Computed properties of Sn3CGe2 (P3m1)

This crystal was built from Si3CGe2 (P3m1; itself made from SiGe by substitution) by replacing Si by Sn.

Structure relaxed by PBE in our DFT code. Relaxed separately: the machine-learned potential PET-OMat-S.

Computing times, on virtual CPUs of a shared Intel Xeon (Granite Rapids) server
Method | k-points | One run
PBE (our DFT code) | 10×10×3 | 61 s on 1 CPU
PET-OMat-S | n/a | under 1 s on 1 CPU
One run is the wall time to compute the 6-atom cell from scratch, at fixed geometry with those k-points, plus any analysis of its bands, orbitals and charges, which differs between methods.

The density of states is a broadened average over interpolated bands, and can be 20% or more from the value at the Fermi level itself. The orbitals' densities at the program's own Fermi level add up to more than the PBE density of states. Two such values in three are over 10% too low, and some by half. The formation energy's elemental references include diamond-cubic C.

{"space_group": "P3m1 (No. 156)", "abc_angstrom": [4.129, 4.129, 10.276], "angles": [90, 90, 120], "sites": [["C", "1c", 0.6667, 0.3333, 0.0855], ["Sn", "1a", 0, 0, 0.0279], ["Sn", "1c", 0.6667, 0.3333, 0.3014], ["Sn", "1b", 0.3333, 0.6667, 0.6639], ["Ge", "1b", 0.3333, 0.6667, 0.4055], ["Ge", "1a", 0, 0, 0.7658]]}

At 0 K, PBE finds no imaginary vibration at the zone centre. In PBE it is unstable against its elements.

Property | PBE | PET-OMat-S
Formation energy (eV/atom) | 0.485 | 0.478
Volume per atom (Å³) | 25.28 | 25.32
Bulk modulus (GPa) | 56 | 53
Density of states at E_F (states/eV per atom) | 0.13 | n/a
Shear modulus (GPa) | 31 | 28
Highest phonon at Γ (cm⁻¹) | 505 | 494

It has no band gap in PBE, and the states at the Fermi level are mainly Ge p and Sn p. Local-orbital LDA in the program CP2K disagrees on the volume per atom, giving 23.02 Å³.